Relaxed structures: C

In pure C, one C atom in 64 (site 2 of 2) was replaced by B, N or O. All runs used one cell of 64 atoms, in which the atoms and the lattice relaxed.

B substituting for C (site 2 of 2) in C (R-3m), 1 in 64, relaxed in rVV10:
{"group": "R3m", "cell": {"a": 9.905, "c": 20.669}, "sites": [["B", "3a", 0, 0, 0.7484], ["C", "3a", 0, 0, 0.0815], ["C", "3a", 0, 0, 0.2519], ["C", "3a", 0, 0, 0.9186], ["C", "9b", 0, 0.5, 0.2518], ["C", "9b", 0.0004, 0.5002, 0.0815], ["C", "9b", 0.0833, 0.1667, 0.9185], ["C", "9b", 0.0834, 0.1667, 0.5851], ["C", "9b", 0.0836, 0.1672, 0.4148], ["C", "9b", 0.0868, 0.1735, 0.7482], ["C", "9b", 0.1662, 0.0831, 0.0815], ["C", "9b", 0.1667, 0.0833, 0.5851], ["C", "9b", 0.1667, 0.3334, 0.2519], ["C", "9b", 0.1667, 0.0834, 0.2519], ["C", "9b", 0.1668, 0.3335, 0.0815], ["C", "9b", 0.1669, 0.0835, 0.4148], ["C", "18c", 0, 0.25, 0.9185], ["C", "18c", 0.0011, 0.2498, 0.0815], ["C", "18c", 0.0012, 0.2526, 0.7482], ["C", "18c", 0.0833, 0.4166, 0.9185]]}

N substituting for C (site 2 of 2) in C (R-3m), 1 in 64, relaxed in rVV10:
{"group": "R3m", "cell": {"a": 9.871, "c": 20.662}, "sites": [["C", "3a", 0, 0, 0.0815], ["C", "3a", 0, 0, 0.2523], ["C", "3a", 0, 0, 0.918], ["C", "9b", 0, 0.5, 0.9186], ["C", "9b", 0.0003, 0.5001, 0.0815], ["C", "9b", 0.0828, 0.1656, 0.7482], ["C", "9b", 0.0833, 0.1667, 0.5851], ["C", "9b", 0.0834, 0.1667, 0.9182], ["C", "9b", 0.0835, 0.167, 0.4147], ["C", "9b", 0.1667, 0.0833, 0.2522], ["C", "9b", 0.1667, 0.3333, 0.585], ["C", "9b", 0.1667, 0.0833, 0.5851], ["C", "9b", 0.1667, 0.3334, 0.0815], ["C", "9b", 0.1668, 0.0834, 0.0815], ["C", "9b", 0.167, 0.0835, 0.4147], ["C", "18c", 0, 0.25, 0.252], ["C", "18c", 0.0833, 0.4166, 0.5851], ["C", "18c", 0.0835, 0.4162, 0.7482], ["C", "18c", 0.0845, 0.4176, 0.4149], ["N", "3a", 0, 0, 0.7483]]}

O substituting for C (site 2 of 2) in C (R-3m), 1 in 64, relaxed in rVV10:
{"group": "R3m", "cell": {"a": 9.882, "c": 20.554}, "sites": [["C", "3a", 0, 0, 0.0825], ["C", "3a", 0, 0, 0.252], ["C", "3a", 0, 0, 0.9181], ["C", "9b", 0.0001, 0.5, 0.9186], ["C", "9b", 0.0014, 0.5007, 0.0812], ["C", "9b", "1/12", "1/6", 0.5852], ["C", "9b", 0.0834, 0.1667, 0.9181], ["C", "9b", 0.0835, 0.167, 0.415], ["C", "9b", 0.0873, 0.1746, 0.7476], ["C", "9b", 0.1665, 0.0832, 0.0825], ["C", "9b", 0.1666, 0.0833, 0.252], ["C", "9b", 0.1667, 0.3333, 0.585], ["C", "9b", 0.1667, 0.0833, 0.5852], ["C", "9b", 0.1668, 0.0834, 0.4152], ["C", "9b", 0.1669, 0.3338, 0.0823], ["C", "18c", 0, 0.25, 0.2518], ["C", "18c", 0, 0.25, 0.9183], ["C", "18c", 0.0838, 0.417, 0.749], ["C", "18c", 0.0839, 0.4167, 0.4148], ["O", "3a", 0, 0, 0.7404]]}
